Relaxed structures: Fe2GeSi

Films of Fe2GeSi with (001) faces were cut to different thicknesses. Each has the bulk's composition, and bare surfaces. The in-plane lattice was held at the bulk's, and all atoms relaxed.

The (001) surface of Fe2GeSi (P21), 4.5 Å film, spin-polarized, relaxed in PBEsol (GPAW):
8
Lattice="4.5234 0 0 0 4.5245 0 0 0 16.655" pbc="T T F"
Ge 3.949 0.974 6.403
Fe 1.677 1.291 6.935
Si 2.843 3.165 7.56
Fe 0.578 3.777 7.808
Fe 2.839 0.648 8.847
Si 0.582 1.259 9.095
Fe 3.939 3.134 9.72
Ge 1.687 3.451 10.252
